Relaxed structures: Sc2CuGa2

Films of Sc2CuGa2 with (100) faces were cut to different thicknesses. Each has the bulk's composition, and bare surfaces. Indices refer to the conventional cell of the ordered crystal (P4/mbm). The in-plane lattice was held at the bulk's, and all atoms relaxed.

Sc2CuGa2 (P4/mbm), relaxed in PBEsol:
{"group": "P4/mbm", "cell": {"a": 6.435, "c": 4.187}, "sites": [["Cu", "2b", 0, 0, 0.5], ["Ga", "4h", 0.1388, 0.3612, 0.5], ["Sc", "4g", 0.168, 0.668, 0]]}

The (100) surface of Sc2CuGa2 (P4/mbm), 6.4 Å film, relaxed in r2SCAN:
10
Lattice="6.4821 0 0 0 4.2231 0 0 0 18.3793" pbc="T T F"
Ga 1.074 2.112 6.539
Sc 4.959 0 6.673
Cu 3.25 2.112 7.728
Ga 5.644 2.112 8.331
Sc 1.279 0 8.489
Sc 4.52 0 9.891
Ga 2.403 2.112 10.048
Cu 0.009 2.112 10.651
Sc 1.718 0 11.706
Ga 4.315 2.112 11.84

The (100) surface of Sc2CuGa2 (P4/mbm), 6.4 Å film, relaxed in PBEsol:
10
Lattice="6.4345 0 0 0 4.1868 0 0 0 18.3793" pbc="T T F"
Ga 1.081 2.093 6.548
Sc 4.9 0 6.695
Cu 3.236 2.093 7.739
Ga 5.612 2.093 8.341
Sc 1.257 0 8.506
Sc 4.475 0 9.873
Ga 2.395 2.093 10.038
Cu 0.019 2.093 10.64
Sc 1.682 0 11.684
Ga 4.299 2.093 11.831

The (100) surface of Sc2CuGa2 (P4/mbm), 9.7 Å film, relaxed in r2SCAN:
15
Lattice="6.4821 0 0 0 4.2231 0 0 0 21.5965" pbc="T T F"
Ga 1.254 2.112 6.5
Sc 5.025 0 6.691
Cu 3.403 2.112 7.73
Sc 1.365 0 8.368
Ga 5.808 2.112 8.377
Sc 4.466 0 9.761
Ga 2.301 2.112 9.922
Cu 0 2.112 10.798
Ga 4.181 2.112 11.674
Sc 2.016 0 11.836
Sc 5.117 0 13.229
Ga 0.675 2.112 13.22
Cu 3.079 2.112 13.866
Sc 1.457 0 14.905
Ga 5.228 2.112 15.097

The (100) surface of Sc2CuGa2 (P4/mbm), 9.7 Å film, relaxed in PBEsol:
15
Lattice="6.4345 0 0 0 4.1868 0 0 0 21.5965" pbc="T T F"
Ga 1.245 2.093 6.539
Sc 4.943 0 6.718
Cu 3.365 2.093 7.751
Sc 1.287 0 8.448
Ga 5.743 2.093 8.388
Sc 4.435 0 9.772
Ga 2.293 2.093 9.929
Cu 0 2.093 10.798
Ga 4.142 2.093 11.667
Sc 2 0 11.825
Sc 5.147 0 13.148
Ga 0.692 2.093 13.208
Cu 3.069 2.093 13.845
Sc 1.491 0 14.878
Ga 5.189 2.093 15.058

The (100) surface of Sc2CuGa2 (P4/mbm), 12.9 Å film, relaxed in r2SCAN:
20
Lattice="6.4821 0 0 0 4.2231 0 0 0 24.8138" pbc="T T F"
Ga 1.164 2.112 6.443
Sc 4.994 0 6.654
Cu 3.337 2.112 7.695
Sc 1.307 0 8.31
Ga 5.759 2.112 8.364
Sc 4.403 0 9.721
Ga 2.212 2.112 9.882
Cu 6.396 2.112 10.814
Ga 4.052 2.112 11.678
Sc 2.027 0 11.803
Sc 5.268 0 13.011
Ga 0.811 2.112 13.135
Cu 3.155 2.112 14
Ga 5.453 2.112 14.932
Sc 1.162 0 15.093
Sc 4.548 0 16.504
Ga 2.518 2.112 16.45
Cu 0.096 2.112 17.119
Sc 1.753 0 18.16
Ga 4.405 2.112 18.371

The (100) surface of Sc2CuGa2 (P4/mbm), 12.9 Å film, relaxed in PBEsol:
20
Lattice="6.4345 0 0 0 4.1868 0 0 0 24.8138" pbc="T T F"
Ga 1.174 2.093 6.498
Sc 4.923 0 6.697
Cu 3.312 2.093 7.732
Sc 1.251 0 8.395
Ga 5.706 2.093 8.391
Sc 4.379 0 9.745
Ga 2.214 2.093 9.909
Cu 6.362 2.093 10.817
Ga 4.036 2.093 11.688
Sc 2.033 0 11.821
Sc 5.25 0 12.992
Ga 0.819 2.093 13.125
Cu 3.144 2.093 13.997
Ga 5.432 2.093 14.905
Sc 1.162 0 15.069
Sc 4.468 0 16.419
Ga 2.488 2.093 16.423
Cu 0.095 2.093 17.082
Sc 1.706 0 18.116
Ga 4.391 2.093 18.316
